Relaxed structures: GeSi5N8

Biaxial strain was applied to GeSi5N8 in the (100) plane. Positive strain is tensile. Indices refer to the conventional cell of the ordered crystal (Pm). On the hexagonal axes of the simpler crystal in which Si and Ge aren't told apart, (100) is of the type {10-10}. The atoms and the rest of the lattice relaxed, so that the only stress is the imposed one.

GeSi5N8 (Pm), -1.2% biaxial strain in the (100) plane, relaxed in PBEsol:
{"group": "Pm", "cell": {"a": 7.608, "b": 2.903, "c": 7.708, "beta": 119.26}, "sites": [["Ge", "1b", 0.8287, 0.5, 0.2305], ["N", "1a", 0.3244, 0, 0.0284], ["N", "1a", 0.3328, 0, 0.6687], ["N", "1a", 0.6967, 0, 0.6673], ["N", "1a", 0.986, 0, 0.3043], ["N", "1b", 0.0265, 0.5, 0.6981], ["N", "1b", 0.3095, 0.5, 0.3383], ["N", "1b", 0.6597, 0.5, 0.3347], ["N", "1b", 0.6628, 0.5, 0.9605], ["Si", "1a", 0.1718, 0, 0.7685], ["Si", "1a", 0.2435, 0, 0.4149], ["Si", "1a", 0.5906, 0, 0.8218], ["Si", "1b", 0.4029, 0.5, 0.173], ["Si", "1b", 0.764, 0.5, 0.5911]]}

GeSi5N8 (Pm), -1.2% biaxial strain in the (100) plane, relaxed in r2SCAN:
{"group": "Pm", "cell": {"a": 7.592, "b": 2.898, "c": 7.689, "beta": 119.3}, "sites": [["Ge", "1b", 0.8269, 0.5, 0.2289], ["N", "1a", 0.3251, 0, 0.03], ["N", "1a", 0.333, 0, 0.6685], ["N", "1a", 0.6984, 0, 0.6672], ["N", "1a", 0.984, 0, 0.3035], ["N", "1b", 0.0283, 0.5, 0.6993], ["N", "1b", 0.3075, 0.5, 0.3381], ["N", "1b", 0.6596, 0.5, 0.335], ["N", "1b", 0.663, 0.5, 0.9588], ["Si", "1a", 0.1735, 0, 0.7701], ["Si", "1a", 0.2411, 0, 0.4142], ["Si", "1a", 0.5911, 0, 0.8203], ["Si", "1b", 0.4025, 0.5, 0.1746], ["Si", "1b", 0.7661, 0.5, 0.5917]]}

GeSi5N8 (Pm), -2.4% biaxial strain in the (100) plane, relaxed in PBEsol:
{"group": "Pm", "cell": {"a": 7.516, "b": 2.868, "c": 7.738, "beta": 118.73}, "sites": [["Ge", "1b", 0.8299, 0.5, 0.2291], ["N", "1a", 0.321, 0, 0.0274], ["N", "1a", 0.3338, 0, 0.6712], ["N", "1a", 0.6919, 0, 0.6625], ["N", "1a", 0.989, 0, 0.307], ["N", "1b", 0.0238, 0.5, 0.6972], ["N", "1b", 0.3134, 0.5, 0.342], ["N", "1b", 0.6586, 0.5, 0.332], ["N", "1b", 0.6672, 0.5, 0.9616], ["Si", "1a", 0.1704, 0, 0.7697], ["Si", "1a", 0.2476, 0, 0.4201], ["Si", "1a", 0.5922, 0, 0.8223], ["Si", "1b", 0.4012, 0.5, 0.1724], ["Si", "1b", 0.7599, 0.5, 0.5856]]}

GeSi5N8 (Pm), -2.4% biaxial strain in the (100) plane, relaxed in r2SCAN:
{"group": "Pm", "cell": {"a": 7.5, "b": 2.863, "c": 7.717, "beta": 118.78}, "sites": [["Ge", "1b", 0.828, 0.5, 0.2276], ["N", "1a", 0.3218, 0, 0.0289], ["N", "1a", 0.334, 0, 0.6709], ["N", "1a", 0.6939, 0, 0.6626], ["N", "1a", 0.9868, 0, 0.306], ["N", "1b", 0.0259, 0.5, 0.6984], ["N", "1b", 0.3111, 0.5, 0.3417], ["N", "1b", 0.6585, 0.5, 0.3324], ["N", "1b", 0.6672, 0.5, 0.9599], ["Si", "1a", 0.1721, 0, 0.7711], ["Si", "1a", 0.2449, 0, 0.4192], ["Si", "1a", 0.5927, 0, 0.8208], ["Si", "1b", 0.4008, 0.5, 0.174], ["Si", "1b", 0.7623, 0.5, 0.5865]]}

GeSi5N8 (Pm), -3.6% biaxial strain in the (100) plane, relaxed in PBEsol:
{"group": "Pm", "cell": {"a": 7.424, "b": 2.833, "c": 7.768, "beta": 118.2}, "sites": [["Ge", "1b", 0.8312, 0.5, 0.2275], ["N", "1a", 0.3174, 0, 0.0264], ["N", "1a", 0.335, 0, 0.6739], ["N", "1a", 0.6868, 0, 0.6574], ["N", "1a", 0.9919, 0, 0.3103], ["N", "1b", 0.021, 0.5, 0.6964], ["N", "1b", 0.3169, 0.5, 0.3453], ["N", "1b", 0.6574, 0.5, 0.3291], ["N", "1b", 0.6724, 0.5, 0.9625], ["Si", "1a", 0.1689, 0, 0.771], ["Si", "1a", 0.2516, 0, 0.4255], ["Si", "1a", 0.5942, 0, 0.8227], ["Si", "1b", 0.3993, 0.5, 0.1719], ["Si", "1b", 0.7559, 0.5, 0.58]]}

GeSi5N8 (Pm), -3.6% biaxial strain in the (100) plane, relaxed in r2SCAN:
{"group": "Pm", "cell": {"a": 7.407, "b": 2.828, "c": 7.744, "beta": 118.24}, "sites": [["Ge", "1b", 0.8292, 0.5, 0.226], ["N", "1a", 0.3183, 0, 0.0281], ["N", "1a", 0.3352, 0, 0.6734], ["N", "1a", 0.6893, 0, 0.6579], ["N", "1a", 0.9895, 0, 0.309], ["N", "1b", 0.0233, 0.5, 0.6976], ["N", "1b", 0.3145, 0.5, 0.345], ["N", "1b", 0.6573, 0.5, 0.3297], ["N", "1b", 0.6719, 0.5, 0.9607], ["Si", "1a", 0.1707, 0, 0.7724], ["Si", "1a", 0.2487, 0, 0.4243], ["Si", "1a", 0.5946, 0, 0.8211], ["Si", "1b", 0.3989, 0.5, 0.1735], ["Si", "1b", 0.7586, 0.5, 0.5812]]}

GeSi5N8 (Pm), -3.6% biaxial strain in the (100) plane, other dimensions held, relaxed in PBEsol:
{"group": "Pm", "cell": {"a": 7.424, "b": 2.833, "c": 7.61, "beta": 118.88}, "sites": [["Ge", "1b", 0.8334, 0.5, 0.2325], ["N", "1a", 0.3185, 0, 0.0246], ["N", "1a", 0.3335, 0, 0.6717], ["N", "1a", 0.6905, 0, 0.6642], ["N", "1a", 0.9927, 0, 0.3073], ["N", "1b", 0.0205, 0.5, 0.6936], ["N", "1b", 0.3174, 0.5, 0.3426], ["N", "1b", 0.6588, 0.5, 0.3315], ["N", "1b", 0.6665, 0.5, 0.9648], ["Si", "1a", 0.167, 0, 0.7663], ["Si", "1a", 0.2516, 0, 0.4207], ["Si", "1a", 0.5917, 0, 0.8253], ["Si", "1b", 0.4012, 0.5, 0.1694], ["Si", "1b", 0.7568, 0.5, 0.5856]]}

GeSi5N8 (Pm), -3.6% biaxial strain in the (100) plane, other dimensions held, relaxed in r2SCAN:
{"group": "Pm", "cell": {"a": 7.407, "b": 2.828, "c": 7.593, "beta": 118.92}, "sites": [["Ge", "1b", 0.8308, 0.5, 0.2304], ["N", "1a", 0.3197, 0, 0.0265], ["N", "1a", 0.3338, 0, 0.6714], ["N", "1a", 0.6926, 0, 0.6639], ["N", "1a", 0.9898, 0, 0.3068], ["N", "1b", 0.0231, 0.5, 0.6954], ["N", "1b", 0.3142, 0.5, 0.342], ["N", "1b", 0.6585, 0.5, 0.3319], ["N", "1b", 0.6669, 0.5, 0.9625], ["Si", "1a", 0.1693, 0, 0.7683], ["Si", "1a", 0.2482, 0, 0.4197], ["Si", "1a", 0.5924, 0, 0.8233], ["Si", "1b", 0.4006, 0.5, 0.1714], ["Si", "1b", 0.7597, 0.5, 0.5864]]}
